Relaxed structures: In2S3

In In2S3, every In atom was replaced by Sc or Ga. Each began in the structure of In2S3, and the atoms and the lattice relaxed within its symmetry.

In2S3 (R-3c), relaxed in vdW-DF (SIESTA):
{"group": "R-3c", "cell": {"a": 6.831, "c": 18.174}, "sites": [["In", "12c", 0, 0, 0.1414], ["S", "18e", 0, 0.296, 0.25]]}

Sc2S3 (R-3c), relaxed in r2SCAN (our DFT code):
{"group": "R-3c", "cell": {"a": 6.453, "c": 17.619}, "sites": [["S", "18e", 0, 0.3088, 0.75], ["Sc", "12c", 0, 0, 0.1537]]}

Sc2S3 (R-3c), relaxed in PBEsol (our DFT code):
{"group": "R-3c", "cell": {"a": 6.389, "c": 17.449}, "sites": [["S", "18e", 0, 0.3095, 0.75], ["Sc", "12c", 0, 0, 0.1542]]}

Sc2S3 (R-3c), relaxed in vdW-DF (SIESTA):
{"group": "R-3c", "cell": {"a": 6.55, "c": 17.787}, "sites": [["S", "18e", 0, 0.3087, 0.75], ["Sc", "12c", 0, 0, 0.1527]]}

Ga2S3 (R-3c), relaxed in vdW-DF (SIESTA):
{"group": "R-3c", "cell": {"a": 6.372, "c": 17.215}, "sites": [["Ga", "12c", 0, 0, 0.1425], ["S", "18e", 0, 0.3005, 0.25]]}

Ga2S3 (R-3c), held on the lattice of In2S3, relaxed in r2SCAN (our DFT code):
{"group": "R-3c", "cell": {"a": 6.601, "c": 17.732}, "sites": [["Ga", "12c", 0, 0, 0.1508], ["S", "18e", 0, 0.2986, 0.25]]}
